Relaxed structures: GaAlAs2

Films of GaAlAs2 with (11-20) faces were cut to different thicknesses. Each has the bulk's composition, and bare surfaces. Indices refer to the conventional cell of the ordered crystal (R3m). On the cubic axes of the simpler crystal in which Al and Ga aren't told apart, (11-20) is of the type {110}. The in-plane lattice was held at the bulk's, and all atoms relaxed.

The (11-20) surface of GaAlAs2 (R3m), 4.0 Å film, relaxed in LDA (GPAW):
8
Lattice="6.8982 0 0 -2.3021 6.5071 0 0 0 14.9925" pbc="T T F"
As 3.634 2.31 6.268
As -0.97 5.562 6.255
Ga 3.271 0.12 7.229
Al 5.557 3.395 7.266
Al 6.708 0.141 7.727
Ga 2.12 3.374 7.763
As 0.181 2.308 8.738
As 2.483 5.564 8.725

The (11-20) surface of GaAlAs2 (R3m), 6.0 Å film, relaxed in LDA (GPAW):
12
Lattice="6.8982 0 0 -2.3021 6.5071 0 0 0 16.985" pbc="T T F"
As 3.42 2.458 6.266
As -1.174 5.708 6.273
Ga 3.275 0.125 6.88
Al 5.571 3.376 6.891
As 0.169 2.307 8.493
Ga 2.515 3.106 8.493
As 2.481 5.578 8.493
Al -2.072 6.344 8.493
Ga 3.275 0.125 10.105
Al 5.571 3.376 10.094
As 3.42 2.458 10.719
As -1.174 5.708 10.712

The (11-20) surface of GaAlAs2 (R3m), 8.0 Å film, relaxed in LDA (GPAW):
16
Lattice="6.8982 0 0 -2.3021 6.5071 0 0 0 18.9776" pbc="T T F"
As -1.168 5.704 6.243
As 3.416 2.46 6.257
Ga 3.226 0.16 6.978
Al 5.511 3.418 7.006
Ga 2.421 3.167 8.384
Al -2.158 6.41 8.358
As 2.426 5.616 8.542
As 0.111 2.347 8.558
As 3.577 2.363 10.435
As -1.04 5.6 10.419
Al -1.007 3.156 10.62
Ga 1.269 6.421 10.593
Al 6.662 0.165 11.972
Ga 2.075 3.413 12
As -0.017 2.451 12.735
As 2.265 5.713 12.721

The (11-20) surface of GaAlAs2 (R3m), 10.0 Å film, relaxed in LDA (GPAW):
20
Lattice="6.8982 0 0 -2.3021 6.5071 0 0 0 20.9701" pbc="T T F"
As 3.383 2.482 6.272
As -1.209 5.733 6.271
Ga 3.198 0.178 6.96
Al 5.49 3.434 6.974
Ga 2.415 3.173 8.426
Al -2.175 6.42 8.412
As 0.108 2.355 8.495
As 2.414 5.62 8.5
As 3.527 2.396 10.485
Al -1.046 3.186 10.485
As -1.094 5.64 10.485
Ga 1.227 6.447 10.485
As 0.108 2.355 12.475
Ga 2.415 3.173 12.544
As 2.414 5.62 12.47
Al -2.175 6.42 12.558
Ga 3.198 0.178 14.01
Al 5.49 3.434 13.996
As 3.383 2.482 14.698
As -1.209 5.733 14.699
